MnFe5Al6 (P4/mmm)

MnFe5Al6 was derived from MnNi5Al6 (P4/mmm; itself made from NiAl by substitution) by replacing Ni by Fe.

How was it computed?
Structure relaxed by PBEsol in the program VASP. Relaxed separately: the machine-learned potential SevenNet-0.

Computing times, on virtual CPUs of a shared AMD EPYC server
Method | k-points | One run
PBEsol (VASP) | 12×12×2 | not given
SevenNet-0 | n/a | under 1 s on 1 CPU
PBEsol+DMFT (w2dynamics) | 12×12×2 | 12 min on 16 CPUs
One run is the wall time to compute the 12-atom cell from scratch, at fixed geometry with those k-points, plus any analysis of its bands, orbitals and charges, which differs between methods. DMFT's k-points and times are for primitive cells, which can have fewer atoms, and one run covers its bands and all the iterations of its loop.

The formation energy's elemental references include antiferromagnetic fcc Mn. The anisotropy is the energy with the spins across an axis, as a mean over such directions, less that with them along it. Here that axis is the crystal's main axis of symmetry. It is the spin-orbit part alone, with no dipolar or shape energy, for a perfectly ordered crystal at 0 K, from the magnetic force theorem on a finer k-mesh than the one listed (in the first method, 23×23×4). In tests on 17 metals, PBEsol gave the measured sign for 16, but came within a factor of two for only 10. The spins were started parallel, and another order may lie lower.

Where are the atoms?
{"space_group": "P4/mmm (No. 123)", "abc_angstrom": [2.847, 2.847, 17.311], "angles": [90, 90, 90], "sites": [["Al", "2h", 0.5, 0.5, 0.2469], ["Al", "2h", 0.5, 0.5, 0.0821], ["Al", "2h", 0.5, 0.5, 0.4082], ["Mn", "1b", 0, 0, 0.5], ["Fe", "2g", 0, 0, 0.3288], ["Fe", "2g", 0, 0, 0.1644], ["Fe", "1a", 0, 0, 0]]}

What does the calculation predict?
Formation energy (eV/atom): PBEsol gives −0.346, SevenNet-0 gives −0.351
Spin moment per atom (μB): PBEsol gives 0.43
Volume per atom (Å³): PBEsol gives 11.69, SevenNet-0 gives 11.94
Magnetocrystalline anisotropy (positive for an easy axis), in meV/atom: PBEsol gives 0.036

It has no band gap in PBEsol, and the states at the Fermi level are mainly Fe d. Dynamical mean-field theory (PBEsol+DMFT in w2dynamics; U = 6.6 eV and J = 0.82 eV on Fe d; U = 6 eV and J = 0.76 eV on Mn d) describes the paramagnet at 600 K. Such results depend on U and J. The paramagnet is a metal whose carriers scatter off the localised d electrons of Mn, so no mass enhancement is given. It has unscreened d moments of up to 2.1 μB.

What is known of its stability?
At 0 K, SevenNet-0 finds no imaginary vibration in a supercell of 48 atoms.